Monoclinic FeNiCu3Al5 from first principles

The starting structure is that of CoCu3Al6 (P3m1), with the Al on one of its sites replaced by Ni, and Co replaced by Fe.

Method
VASP relaxed the atoms and the lattice in PBE, with PBE PAW potentials (Al, Fe_pv, Ni_pv, Cu), a 520 eV cutoff, Gaussian smearing of 0.1 eV and 7×4×3 k-points along the computed cell's own vectors. The spins are collinear and spin–orbit coupling is left out, so no moment has an orbital part. An atom's moment is the part within a sphere round it, so the atoms' moments needn't add up to the cell's. In a test, such moments on V to Ni lay typically 0.2 to 0.4 μB from measured ordered moments. In a test, a search of spin orders like the one below ended with antiparallel spins for three in four known antiferromagnets, and with parallel ones for seven in eight ferromagnets.

Computing times, on virtual CPUs of a shared Intel Xeon server
Method | k-points | Work | Runs | Total CPU time
PBE (VASP) | 7×4×3 | 1 cell of 20 atoms, relaxed | 8 | 4.6 h
A total includes any relaxation, mostly from another method's geometry, and further runs for band edges, spin states, other properties or references, whose cells and meshes can differ.

The atoms moved far, or the cell changed much in shape, as it relaxed. So its bonds may not be those of the starting structure. The relaxed crystal lies within 0.1 Å of the higher symmetry P3m1. In a test of crystals so near a higher symmetry, about one in twenty had stopped over 1 meV per atom short of its minimum. The PBE formation energy is against the pure elements, each relaxed by the same method, and has no fitted corrections. In a test on known compounds, such values lay typically 0.05 eV per atom from measured enthalpies, and over 0.18 in one case of ten. It doesn't show whether the crystal is stable against other compounds.

Structure
The crystal is monoclinic (Cm). Its 20-atom cell in JSON:
{"lattice_angstrom": [[4.0676, 0.0, 0.0], [0.0, 7.0596, -0.0011], [0.0, -0.0015, 9.93]], "species": ["Al", "Al", "Al", "Al", "Al", "Al", "Al", "Al", "Al", "Al", "Fe", "Fe", "Ni", "Ni", "Cu", "Cu", "Cu", "Cu", "Cu", "Cu"], "fractional": [[0.0, 0.0008, 0.6675], [0.0, 0.3326, 0.3023], [0.0, 0.3323, 0.8123], [0.5, 0.1664, 0.1051], [0.5, 0.1675, 0.4727], [0.5, 0.5008, 0.6675], [0.5, 0.8326, 0.3023], [0.5, 0.8323, 0.8123], [0.0, 0.6664, 0.1051], [0.0, 0.6675, 0.4727], [0.0, 0.0006, 0.4197], [0.5, 0.5006, 0.4197], [0.0, 0.9996, 0.1806], [0.5, 0.4996, 0.1806], [0.0, 0.9998, 0.9254], [0.0, 0.3331, 0.0513], [0.0, 0.334, 0.5631], [0.5, 0.4998, 0.9254], [0.5, 0.8331, 0.0513], [0.5, 0.834, 0.5631]]}

Spin moments in μB, in the same order of atoms:
PBE: 0.00 0.00 0.00 0.00 −0.01 0.00 0.00 0.00 0.00 0.01 1.32 −1.32 0.19 −0.19 0.00 0.00 0.00 0.00 0.00 0.00

Results
Property | Method and value
Net spin moment of the 20-atom cell | PBE gives 0.00 μB
Formation energy | PBE gives −0.217 eV/atom
Volume | PBE gives 14.26 Å³ per atom

In PBE the state given has antiparallel spins that cancel, and no gap or one of under 0.1 eV. Its spins started with sizes of 3 μB on Fe. The cell was doubled to hold this order. The crystal was first relaxed from a start with parallel spins, and two other patterns of signs were then tried at that geometry. The lower lay 12 meV per atom of Fe below the first state, so it was relaxed in its turn and is the one given. The first had parallel spins, with a net moment of 2.79 μB for this cell. An order that wasn't tried may lie lower. The relaxation kept the symmetry of the atoms and their starting spins. Any distortions of under 0.02 Å were then averaged out. The crystal started in the space group P3m1 and ended in Cm. That change may belong to this one state at 0 K, and need not be seen in a sample.